Relaxed structures: ZnPt2In

Biaxial strain was applied to ZnPt2In in the (010) plane. Positive strain is tensile. Indices refer to the conventional cell of the ordered crystal (Pmm2). The atoms and the rest of the lattice relaxed, so that the only stress is the imposed one.

ZnPt2In (Pmm2), relaxed in LDA (Quantum ESPRESSO):
{"group": "Pmm2", "cell": {"a": 2.857, "b": 4.555, "c": 4.713}, "sites": [["In", "1b", 0, 0.5, 0.5724], ["Pt", "1c", 0.5, 0, 0.4696], ["Pt", "1d", 0.5, 0.5, 0.0666], ["Zn", "1a", 0, 0, 0.9889]]}

ZnPt2In (Pmm2), relaxed in r2SCAN+SOC (our DFT code):
{"group": "Pmm2", "cell": {"a": 2.895, "b": 4.618, "c": 4.792}, "sites": [["In", "1b", 0, 0.5, 0.5726], ["Pt", "1c", 0.5, 0, 0.468], ["Pt", "1d", 0.5, 0.5, 0.0664], ["Zn", "1a", 0, 0, 0.9905]]}

ZnPt2In (Pmm2), relaxed in rMS-RPBEl (VASP):
{"group": "Pmm2", "cell": {"a": 2.89, "b": 4.618, "c": 4.786}, "sites": [["In", "1b", 0, 0.5, 0.5748], ["Pt", "1c", 0.5, 0, 0.4665], ["Pt", "1d", 0.5, 0.5, 0.0695], ["Zn", "1a", 0, 0, 0.9868]]}

ZnPt2In (Pmm2), relaxed in HSE12 (our DFT code):
{"group": "Pmm2", "cell": {"a": 2.919, "b": 4.646, "c": 4.73}, "sites": [["In", "1b", 0, 0.5, 0.5595], ["Pt", "1c", 0.5, 0, 0.4826], ["Pt", "1d", 0.5, 0.5, 0.0571], ["Zn", "1a", 0, 0, 0.9983]]}

ZnPt2In (Pmm2), relaxed in AM05 (SIESTA):
{"group": "Pmm2", "cell": {"a": 2.889, "b": 4.603, "c": 4.761}, "sites": [["In", "1b", 0, 0.5, 0.5728], ["Pt", "1c", 0.5, 0, 0.4678], ["Pt", "1d", 0.5, 0.5, 0.0679], ["Zn", "1a", 0, 0, 0.9889]]}

ZnPt2In (Pmm2), -0.5% biaxial strain in the (010) plane, relaxed in r2SCAN (our DFT code):
{"group": "Pmm2", "cell": {"a": 2.887, "b": 4.653, "c": 4.756}, "sites": [["In", "1b", 0, 0.5, 0.5678], ["Pt", "1c", 0.5, 0, 0.4743], ["Pt", "1d", 0.5, 0.5, 0.0628], ["Zn", "1a", 0, 0, 0.9926]]}

ZnPt2In (Pmm2), -0.5% biaxial strain in the (010) plane, relaxed in PBEsol (our DFT code):
{"group": "Pmm2", "cell": {"a": 2.87, "b": 4.622, "c": 4.739}, "sites": [["In", "1b", 0, 0.5, 0.5714], ["Pt", "1c", 0.5, 0, 0.4707], ["Pt", "1d", 0.5, 0.5, 0.0665], ["Zn", "1a", 0, 0, 0.9889]]}

ZnPt2In (Pmm2), -0.5% biaxial strain in the (010) plane, relaxed in r2SCAN+SOC (our DFT code):
{"group": "Pmm2", "cell": {"a": 2.881, "b": 4.642, "c": 4.769}, "sites": [["In", "1b", 0, 0.5, 0.5713], ["Pt", "1c", 0.5, 0, 0.4701], ["Pt", "1d", 0.5, 0.5, 0.0659], ["Zn", "1a", 0, 0, 0.9902]]}

ZnPt2In (Pmm2), -0.5% biaxial strain in the (010) plane, relaxed in rMS-RPBEl (VASP):
{"group": "Pmm2", "cell": {"a": 2.876, "b": 4.642, "c": 4.762}, "sites": [["In", "1b", 0, 0.5, 0.5733], ["Pt", "1c", 0.5, 0, 0.4686], ["Pt", "1d", 0.5, 0.5, 0.0687], ["Zn", "1a", 0, 0, 0.9869]]}

ZnPt2In (Pmm2), -0.5% biaxial strain in the (010) plane, relaxed in HSE06 (our DFT code):
{"group": "Pmm2", "cell": {"a": 2.904, "b": 4.673, "c": 4.719}, "sites": [["In", "1b", 0, 0.5, 0.5597], ["Pt", "1c", 0.5, 0, 0.483], ["Pt", "1d", 0.5, 0.5, 0.0574], ["Zn", "1a", 0, 0, 0.9974]]}

ZnPt2In (Pmm2), +0.5% biaxial strain in the (010) plane, relaxed in r2SCAN (our DFT code):
{"group": "Pmm2", "cell": {"a": 2.916, "b": 4.603, "c": 4.804}, "sites": [["In", "1b", 0, 0.5, 0.571], ["Pt", "1c", 0.5, 0, 0.4694], ["Pt", "1d", 0.5, 0.5, 0.0641], ["Zn", "1a", 0, 0, 0.993]]}

ZnPt2In (Pmm2), +0.5% biaxial strain in the (010) plane, relaxed in PBEsol (our DFT code):
{"group": "Pmm2", "cell": {"a": 2.899, "b": 4.574, "c": 4.787}, "sites": [["In", "1b", 0, 0.5, 0.5741], ["Pt", "1c", 0.5, 0, 0.4665], ["Pt", "1d", 0.5, 0.5, 0.0675], ["Zn", "1a", 0, 0, 0.9893]]}

ZnPt2In (Pmm2), +0.5% biaxial strain in the (010) plane, relaxed in r2SCAN+SOC (our DFT code):
{"group": "Pmm2", "cell": {"a": 2.91, "b": 4.593, "c": 4.817}, "sites": [["In", "1b", 0, 0.5, 0.5739], ["Pt", "1c", 0.5, 0, 0.4658], ["Pt", "1d", 0.5, 0.5, 0.0667], ["Zn", "1a", 0, 0, 0.9911]]}

ZnPt2In (Pmm2), +0.5% biaxial strain in the (010) plane, relaxed in rMS-RPBEl (VASP):
{"group": "Pmm2", "cell": {"a": 2.905, "b": 4.595, "c": 4.81}, "sites": [["In", "1b", 0, 0.5, 0.5757], ["Pt", "1c", 0.5, 0, 0.4645], ["Pt", "1d", 0.5, 0.5, 0.0696], ["Zn", "1a", 0, 0, 0.9876]]}

ZnPt2In (Pmm2), +0.5% biaxial strain in the (010) plane, relaxed in HSE06 (our DFT code):
{"group": "Pmm2", "cell": {"a": 2.933, "b": 4.628, "c": 4.766}, "sites": [["In", "1b", 0, 0.5, 0.5628], ["Pt", "1c", 0.5, 0, 0.4784], ["Pt", "1d", 0.5, 0.5, 0.0593], ["Zn", "1a", 0, 0, 0.9971]]}

ZnPt2In (Pmm2), +1% biaxial strain in the (010) plane, relaxed in r2SCAN (our DFT code):
{"group": "Pmm2", "cell": {"a": 2.931, "b": 4.579, "c": 4.828}, "sites": [["In", "1b", 0, 0.5, 0.5723], ["Pt", "1c", 0.5, 0, 0.4672], ["Pt", "1d", 0.5, 0.5, 0.0644], ["Zn", "1a", 0, 0, 0.9936]]}

ZnPt2In (Pmm2), +1% biaxial strain in the (010) plane, relaxed in PBEsol (our DFT code):
{"group": "Pmm2", "cell": {"a": 2.913, "b": 4.55, "c": 4.81}, "sites": [["In", "1b", 0, 0.5, 0.5755], ["Pt", "1c", 0.5, 0, 0.4643], ["Pt", "1d", 0.5, 0.5, 0.0679], ["Zn", "1a", 0, 0, 0.9898]]}

ZnPt2In (Pmm2), +1% biaxial strain in the (010) plane, relaxed in LDA (Quantum ESPRESSO):
{"group": "Pmm2", "cell": {"a": 2.885, "b": 4.506, "c": 4.76}, "sites": [["In", "1b", 0, 0.5, 0.5754], ["Pt", "1c", 0.5, 0, 0.4652], ["Pt", "1d", 0.5, 0.5, 0.0676], ["Zn", "1a", 0, 0, 0.9894]]}

ZnPt2In (Pmm2), +1% biaxial strain in the (010) plane, relaxed in r2SCAN+SOC (our DFT code):
{"group": "Pmm2", "cell": {"a": 2.924, "b": 4.569, "c": 4.841}, "sites": [["In", "1b", 0, 0.5, 0.5751], ["Pt", "1c", 0.5, 0, 0.4636], ["Pt", "1d", 0.5, 0.5, 0.0668], ["Zn", "1a", 0, 0, 0.9919]]}

ZnPt2In (Pmm2), +1% biaxial strain in the (010) plane, relaxed in rMS-RPBEl (VASP):
{"group": "Pmm2", "cell": {"a": 2.919, "b": 4.571, "c": 4.834}, "sites": [["In", "1b", 0, 0.5, 0.5769], ["Pt", "1c", 0.5, 0, 0.4626], ["Pt", "1d", 0.5, 0.5, 0.0702], ["Zn", "1a", 0, 0, 0.9879]]}

ZnPt2In (Pmm2), +1% biaxial strain in the (010) plane, relaxed in HSE06 (our DFT code):
{"group": "Pmm2", "cell": {"a": 2.948, "b": 4.606, "c": 4.79}, "sites": [["In", "1b", 0, 0.5, 0.5639], ["Pt", "1c", 0.5, 0, 0.4764], ["Pt", "1d", 0.5, 0.5, 0.0598], ["Zn", "1a", 0, 0, 0.9973]]}

ZnPt2In (Pmm2), +1% biaxial strain in the (010) plane, relaxed in HSE12 (our DFT code):
{"group": "Pmm2", "cell": {"a": 2.948, "b": 4.604, "c": 4.777}, "sites": [["In", "1b", 0, 0.5, 0.562], ["Pt", "1c", 0.5, 0, 0.4787], ["Pt", "1d", 0.5, 0.5, 0.0584], ["Zn", "1a", 0, 0, 0.9984]]}

ZnPt2In (Pmm2), +1% biaxial strain in the (010) plane, relaxed in AM05 (SIESTA):
{"group": "Pmm2", "cell": {"a": 2.918, "b": 4.558, "c": 4.809}, "sites": [["In", "1b", 0, 0.5, 0.5753], ["Pt", "1c", 0.5, 0, 0.4638], ["Pt", "1d", 0.5, 0.5, 0.0689], ["Zn", "1a", 0, 0, 0.9896]]}

ZnPt2In (Pmm2), +1% biaxial strain in the (010) plane, other dimensions held, relaxed in r2SCAN (our DFT code):
{"group": "Pmm2", "cell": {"a": 2.931, "b": 4.627, "c": 4.828}, "sites": [["In", "1b", 0, 0.5, 0.5701], ["Pt", "1c", 0.5, 0, 0.4692], ["Pt", "1d", 0.5, 0.5, 0.0631], ["Zn", "1a", 0, 0, 0.9951]]}

ZnPt2In (Pmm2), +1% biaxial strain in the (010) plane, other dimensions held, relaxed in PBEsol (our DFT code):
{"group": "Pmm2", "cell": {"a": 2.913, "b": 4.598, "c": 4.81}, "sites": [["In", "1b", 0, 0.5, 0.5733], ["Pt", "1c", 0.5, 0, 0.4663], ["Pt", "1d", 0.5, 0.5, 0.0667], ["Zn", "1a", 0, 0, 0.9912]]}

ZnPt2In (Pmm2), +1% biaxial strain in the (010) plane, other dimensions held, relaxed in r2SCAN+SOC (our DFT code):
{"group": "Pmm2", "cell": {"a": 2.924, "b": 4.617, "c": 4.841}, "sites": [["In", "1b", 0, 0.5, 0.573], ["Pt", "1c", 0.5, 0, 0.4655], ["Pt", "1d", 0.5, 0.5, 0.0657], ["Zn", "1a", 0, 0, 0.9933]]}

ZnPt2In (Pmm2), +1% biaxial strain in the (010) plane, other dimensions held, relaxed in rMS-RPBEl (VASP):
{"group": "Pmm2", "cell": {"a": 2.919, "b": 4.618, "c": 4.834}, "sites": [["In", "1b", 0, 0.5, 0.575], ["Pt", "1c", 0.5, 0, 0.4643], ["Pt", "1d", 0.5, 0.5, 0.0692], ["Zn", "1a", 0, 0, 0.989]]}

ZnPt2In (Pmm2), +1% biaxial strain in the (010) plane, other dimensions held, relaxed in HSE06 (our DFT code):
{"group": "Pmm2", "cell": {"a": 2.948, "b": 4.651, "c": 4.79}, "sites": [["In", "1b", 0, 0.5, 0.5617], ["Pt", "1c", 0.5, 0, 0.4787], ["Pt", "1d", 0.5, 0.5, 0.0583], ["Zn", "1a", 0, 0, 0.9988]]}
